Relaxed structures: In2AlN3

In In2AlN3, one Al atom in 6 (site 2 of 2) was replaced by Ge, Sn or Pb. All runs used one cell of 36 atoms, in which the atoms and the lattice relaxed.

Ge substituting for Al (site 2 of 2) in In2AlN3 (P3m1), 1 in 6, relaxed in PBEsol (VASP):
{"group": "P31m", "cell": {"a": 5.888, "c": 16.699}, "sites": [["Al", "2b", "1/3", "2/3", 0.9861], ["Al", "3c", 0, 0.6604, 0.8409], ["Ge", "1a", 0, 0, 0.9867], ["In", "1a", 0, 0, 0.3286], ["In", "1a", 0, 0, 0.6806], ["In", "2b", "1/3", "2/3", 0.3282], ["In", "2b", "1/3", "2/3", 0.6808], ["In", "3c", 0, 0.6665, 0.5045], ["In", "3c", 0, 0.6674, 0.1522], ["N", "1a", 0, 0, 0.1983], ["N", "1a", 0, 0, 0.5528], ["N", "1a", 0, 0, 0.8742], ["N", "2b", "1/3", "2/3", 0.1976], ["N", "2b", "1/3", "2/3", 0.5529], ["N", "2b", "1/3", "2/3", 0.8738], ["N", "3c", 0, 0.6664, 0.3756], ["N", "3c", 0, 0.6671, 0.7299], ["N", "3c", 0, 0.6694, 0.0171]]}

Sn substituting for Al (site 2 of 2) in In2AlN3 (P3m1), 1 in 6, relaxed in PBEsol (VASP):
{"group": "P31m", "cell": {"a": 5.924, "c": 16.704}, "sites": [["Al", "2b", "1/3", "2/3", 0.986], ["Al", "3c", 0, 0.66, 0.8388], ["In", "1a", 0, 0, 0.3273], ["In", "1a", 0, 0, 0.6812], ["In", "2b", "1/3", "2/3", 0.3302], ["In", "2b", "1/3", "2/3", 0.6794], ["In", "3c", 0, 0.6615, 0.1538], ["In", "3c", 0, 0.668, 0.5046], ["N", "1a", 0, 0, 0.1959], ["N", "1a", 0, 0, 0.5527], ["N", "1a", 0, 0, 0.8682], ["N", "2b", "1/3", "2/3", 0.2008], ["N", "2b", "1/3", "2/3", 0.5511], ["N", "2b", "1/3", "2/3", 0.8725], ["N", "3c", 0, 0.634, 0.0203], ["N", "3c", 0, 0.6652, 0.7275], ["N", "3c", 0, 0.6686, 0.3756], ["Sn", "1a", 0, 0, 0.9932]]}

Pb substituting for Al (site 2 of 2) in In2AlN3 (P3m1), 1 in 6, spin-polarized, relaxed in PBEsol (VASP):
{"group": "P31m", "cell": {"a": 5.952, "c": 16.647}, "sites": [["Al", "2b", "1/3", "2/3", 0.9867], ["Al", "3c", 0, 0.6597, 0.8383], ["In", "1a", 0, 0, 0.3257], ["In", "1a", 0, 0, 0.6826], ["In", "2b", "1/3", "2/3", 0.3314], ["In", "2b", "1/3", "2/3", 0.6789], ["In", "3c", 0, 0.6571, 0.1536], ["In", "3c", 0, 0.6693, 0.5048], ["N", "1a", 0, 0, 0.1939], ["N", "1a", 0, 0, 0.5529], ["N", "1a", 0, 0, 0.8629], ["N", "2b", "1/3", "2/3", 0.2027], ["N", "2b", "1/3", "2/3", 0.5497], ["N", "2b", "1/3", "2/3", 0.8717], ["N", "3c", 0, 0.6017, 0.0232], ["N", "3c", 0, 0.6636, 0.7259], ["N", "3c", 0, 0.6703, 0.3753], ["Pb", "1a", 0, 0, 0.9966]]}
